Relaxed structures: Hf2Sn2S5Se3

One point defect at a time was put into Hf2Sn2S5Se3: S vacancy (site 5 of 5); Hf interstitial. The perfect cell has 48 atoms. Its lattice was held, and the atoms relaxed.

A neutral S vacancy (site 5 of 5) in Hf2Sn2S5Se3 (P3m1), 48-atom cell, spin-polarized, relaxed in r2SCAN+D3(BJ):
{"group": "P3m1", "cell": {"a": 7.393, "c": 24.128}, "sites": [["Hf", "1b", "1/3", "2/3", 0.0055], ["Hf", "1b", "1/3", "2/3", 0.754], ["Hf", "3d", 0.3332, 0.1666, 0.754], ["Hf", "3d", 0.3429, 0.1714, 0.003], ["S", "1a", 0, 0, 0.5609], ["S", "1a", 0, 0, 0.8115], ["S", "1c", "2/3", "1/3", 0.1845], ["S", "1c", "2/3", "1/3", 0.4405], ["S", "3d", 0.0001, 0.5, 0.8116], ["S", "3d", 0.0001, 0.5001, 0.5609], ["S", "3d", 0.1658, 0.3315, 0.1839], ["S", "3d", 0.1667, 0.3335, 0.4406], ["S", "3d", 0.5018, 0.0035, 0.0621], ["Se", "1a", 0, 0, 0.3116], ["Se", "1c", "2/3", "1/3", 0.6878], ["Se", "1c", "2/3", "1/3", 0.936], ["Se", "3d", 0.0012, 0.5006, 0.3113], ["Se", "3d", 0.1655, 0.331, 0.9395], ["Se", "3d", 0.1667, 0.3334, 0.6877], ["Sn", "1b", "1/3", "2/3", 0.2442], ["Sn", "1b", "1/3", "2/3", 0.5008], ["Sn", "3d", 0.3333, 0.1666, 0.245], ["Sn", "3d", 0.3333, 0.1667, 0.5007]]}

A neutral S vacancy (site 5 of 5) in Hf2Sn2S5Se3 (P3m1), 48-atom cell, spin-polarized, relaxed in rVV10:
{"group": "P3m1", "cell": {"a": 7.515, "c": 23.911}, "sites": [["Hf", "1b", "1/3", "2/3", 0.0065], ["Hf", "1b", "1/3", "2/3", 0.7542], ["Hf", "3d", 0.3331, 0.1666, 0.7541], ["Hf", "3d", 0.3443, 0.1721, 0.0037], ["S", "1a", 0, 0, 0.5628], ["S", "1a", 0, 0, 0.8124], ["S", "1c", "2/3", "1/3", 0.1825], ["S", "1c", "2/3", "1/3", 0.4381], ["S", "3d", 0.0001, 0.5, 0.8126], ["S", "3d", 0.1649, 0.3298, 0.1815], ["S", "3d", 0.1667, 0.3334, 0.4382], ["S", "3d", 0.5, 0.0001, 0.5628], ["S", "3d", 0.502, 0.004, 0.0635], ["Se", "1a", 0, 0, 0.3142], ["Se", "1c", "2/3", "1/3", 0.6863], ["Se", "1c", "2/3", "1/3", 0.9347], ["Se", "3d", 0.0014, 0.5007, 0.3136], ["Se", "3d", 0.1651, 0.3302, 0.939], ["Se", "3d", 0.1668, 0.3335, 0.6862], ["Sn", "1b", "1/3", "2/3", 0.2437], ["Sn", "1b", "1/3", "2/3", 0.5005], ["Sn", "3d", 0.3331, 0.1666, 0.245], ["Sn", "3d", 0.3333, 0.1667, 0.5004]]}

A neutral S vacancy (site 5 of 5) in Hf2Sn2S5Se3 (P3m1), 48-atom cell, spin-polarized, relaxed in r2SCAN+D3(BJ)-ATM:
{"group": "P3m1", "cell": {"a": 7.399, "c": 24.319}, "sites": [["Hf", "1b", "1/3", "2/3", 0.0054], ["Hf", "1b", "1/3", "2/3", 0.7541], ["Hf", "3d", 0.3332, 0.1666, 0.7541], ["Hf", "3d", 0.3434, 0.1717, 0.0027], ["S", "1a", 0, 0, 0.5605], ["S", "1a", 0, 0, 0.8111], ["S", "1c", "2/3", "1/3", 0.1849], ["S", "1c", "2/3", "1/3", 0.4411], ["S", "3d", 0.0001, 0.5, 0.8112], ["S", "3d", 0.0002, 0.5001, 0.5605], ["S", "3d", 0.166, 0.3319, 0.1844], ["S", "3d", 0.1668, 0.3335, 0.4411], ["S", "3d", 0.5018, 0.0036, 0.0615], ["Se", "1a", 0, 0, 0.311], ["Se", "1c", "2/3", "1/3", 0.6884], ["Se", "1c", "2/3", "1/3", 0.9361], ["Se", "3d", 0.0011, 0.5005, 0.3107], ["Se", "3d", 0.1655, 0.331, 0.9398], ["Se", "3d", 0.1667, 0.3334, 0.6883], ["Sn", "1b", "1/3", "2/3", 0.2442], ["Sn", "1b", "1/3", "2/3", 0.5008], ["Sn", "3d", 0.3333, 0.1667, 0.2449], ["Sn", "3d", 0.3333, 0.1667, 0.5008]]}

A neutral Hf interstitial in Hf2Sn2S5Se3 (P3m1), 48-atom cell, spin-polarized, relaxed in r2SCAN+D3(BJ):
{"group": "P3m1", "cell": {"a": 7.393, "c": 24.128}, "sites": [["Hf", "1b", "1/3", "2/3", 0.0033], ["Hf", "1b", "1/3", "2/3", 0.7479], ["Hf", "1b", "1/3", "2/3", 0.8735], ["Hf", "3d", 0.3255, 0.1628, 0.752], ["Hf", "3d", 0.3429, 0.1714, 0.0064], ["S", "1a", 0, 0, 0.0597], ["S", "1a", 0, 0, 0.5614], ["S", "1a", 0, 0, 0.8119], ["S", "1c", "2/3", "1/3", 0.1849], ["S", "1c", "2/3", "1/3", 0.4411], ["S", "3d", 0.0024, 0.5012, 0.0628], ["S", "3d", 0.0029, 0.5014, 0.8127], ["S", "3d", 0.1665, 0.333, 0.1847], ["S", "3d", 0.1669, 0.3339, 0.4412], ["S", "3d", 0.5002, 0.0005, 0.5616], ["Se", "1a", 0, 0, 0.312], ["Se", "1c", "2/3", "1/3", 0.6895], ["Se", "1c", "2/3", "1/3", 0.9375], ["Se", "3d", 0.0003, 0.5002, 0.3119], ["Se", "3d", 0.1615, 0.3229, 0.9364], ["Se", "3d", 0.1646, 0.3291, 0.685], ["Sn", "1b", "1/3", "2/3", 0.2452], ["Sn", "1b", "1/3", "2/3", 0.5015], ["Sn", "3d", 0.3333, 0.1667, 0.2454], ["Sn", "3d", 0.3333, 0.1667, 0.5012]]}

A neutral Hf interstitial in Hf2Sn2S5Se3 (P3m1), 48-atom cell, spin-polarized, relaxed in rVV10:
{"group": "P3m1", "cell": {"a": 7.515, "c": 23.911}, "sites": [["Hf", "1b", "1/3", "2/3", 0.0056], ["Hf", "1b", "1/3", "2/3", 0.745], ["Hf", "1b", "1/3", "2/3", 0.8734], ["Hf", "3d", 0.3253, 0.1626, 0.7506], ["Hf", "3d", 0.3438, 0.1719, 0.0085], ["S", "1a", 0, 0, 0.0619], ["S", "1a", 0, 0, 0.5624], ["S", "1a", 0, 0, 0.8115], ["S", "1c", "2/3", "1/3", 0.1839], ["S", "1c", "2/3", "1/3", 0.438], ["S", "3d", 0.0023, 0.5012, 0.0655], ["S", "3d", 0.0032, 0.5016, 0.8119], ["S", "3d", 0.1664, 0.3327, 0.1838], ["S", "3d", 0.167, 0.3339, 0.4381], ["S", "3d", 0.5005, 0.001, 0.5627], ["Se", "1a", 0, 0, 0.3156], ["Se", "1c", "2/3", "1/3", 0.6866], ["Se", "1c", "2/3", "1/3", 0.9375], ["Se", "3d", 0.0004, 0.5002, 0.3155], ["Se", "3d", 0.161, 0.322, 0.9368], ["Se", "3d", 0.1641, 0.3283, 0.6817], ["Sn", "1b", "1/3", "2/3", 0.2462], ["Sn", "1b", "1/3", "2/3", 0.5006], ["Sn", "3d", 0.3334, 0.1667, 0.2466], ["Sn", "3d", 0.3334, 0.1667, 0.5001]]}

A neutral Hf interstitial in Hf2Sn2S5Se3 (P3m1), 48-atom cell, spin-polarized, relaxed in r2SCAN+D3(BJ)-ATM:
{"group": "P3m1", "cell": {"a": 7.399, "c": 24.319}, "sites": [["Hf", "1b", "1/3", "2/3", 0.0025], ["Hf", "1b", "1/3", "2/3", 0.7487], ["Hf", "1b", "1/3", "2/3", 0.8735], ["Hf", "3d", 0.3254, 0.1627, 0.7527], ["Hf", "3d", 0.3429, 0.1714, 0.0056], ["S", "1a", 0, 0, 0.0585], ["S", "1a", 0, 0, 0.5613], ["S", "1a", 0, 0, 0.8121], ["S", "1c", "2/3", "1/3", 0.185], ["S", "1c", "2/3", "1/3", 0.442], ["S", "3d", 0.0025, 0.5012, 0.0616], ["S", "3d", 0.0031, 0.5015, 0.8129], ["S", "3d", 0.1665, 0.3331, 0.1849], ["S", "3d", 0.1669, 0.3338, 0.4421], ["S", "3d", 0.5002, 0.0004, 0.5615], ["Se", "1a", 0, 0, 0.3111], ["Se", "1c", "2/3", "1/3", 0.6906], ["Se", "1c", "2/3", "1/3", 0.9373], ["Se", "3d", 0.0003, 0.5001, 0.3111], ["Se", "3d", 0.1616, 0.3231, 0.9362], ["Se", "3d", 0.1646, 0.3292, 0.6862], ["Sn", "1b", "1/3", "2/3", 0.2448], ["Sn", "1b", "1/3", "2/3", 0.5019], ["Sn", "3d", 0.3333, 0.1667, 0.5016], ["Sn", "3d", 0.3333, 0.1667, 0.245]]}
